Relaxed structures: ScCoZn

In ScCoZn, every Sc atom was replaced by Zr, Er or Lu. Each began in the structure of ScCoZn, and the atoms and the lattice relaxed within its symmetry.

ScCoZn (Imma), relaxed in HSE06:
{"group": "Imma", "cell": {"a": 5.152, "b": 5.267, "c": 6.534}, "sites": [["Co", "4a", 0, 0, 0], ["Sc", "4e", 0, 0.25, 0.6458], ["Zn", "4c", 0.25, 0.25, 0.25]]}

ZrCoZn (Imma), relaxed in r2SCAN:
{"group": "Imma", "cell": {"a": 5.044, "b": 5.128, "c": 6.846}, "sites": [["Co", "4a", 0, 0, 0], ["Zn", "4c", 0.25, 0.25, 0.25], ["Zr", "4e", 0, 0.25, 0.6388]]}

ErCoZn (Imma), spin-polarized, relaxed in r2SCAN (doubtful):
{"group": "Imma", "cell": {"a": 5.128, "b": 5.197, "c": 7.519}, "sites": [["Co", "4d", 0.25, 0.25, 0.75], ["Er", "4e", 0, 0.25, 0.3804], ["Zn", "4a", 0, 0, 0]]}

LuCoZn (Imma), relaxed in r2SCAN:
{"group": "Imma", "cell": {"a": 5.108, "b": 5.274, "c": 6.942}, "sites": [["Co", "4a", 0, 0, 0], ["Lu", "4e", 0, 0.25, 0.635], ["Zn", "4c", 0.25, 0.25, 0.25]]}

LuCoZn (Imma), relaxed in HSE06:
{"group": "Imma", "cell": {"a": 5.144, "b": 5.385, "c": 6.929}, "sites": [["Co", "4a", 0, 0, 0], ["Lu", "4e", 0, 0.25, 0.6355], ["Zn", "4c", 0.25, 0.25, 0.25]]}

LuCoZn (Imma), held on the lattice of ScCoZn, relaxed in PBEsol:
{"group": "Imma", "cell": {"a": 4.985, "b": 5.113, "c": 6.72}, "sites": [["Co", "4a", 0, 0, 0], ["Lu", "4e", 0, 0.25, 0.6352], ["Zn", "4c", 0.25, 0.25, 0.25]]}

LuCoZn (Imma), held on the lattice of ScCoZn, relaxed in r2SCAN:
{"group": "Imma", "cell": {"a": 5.0, "b": 5.158, "c": 6.772}, "sites": [["Co", "4a", 0, 0, 0], ["Lu", "4e", 0, 0.25, 0.6349], ["Zn", "4c", 0.25, 0.25, 0.25]]}
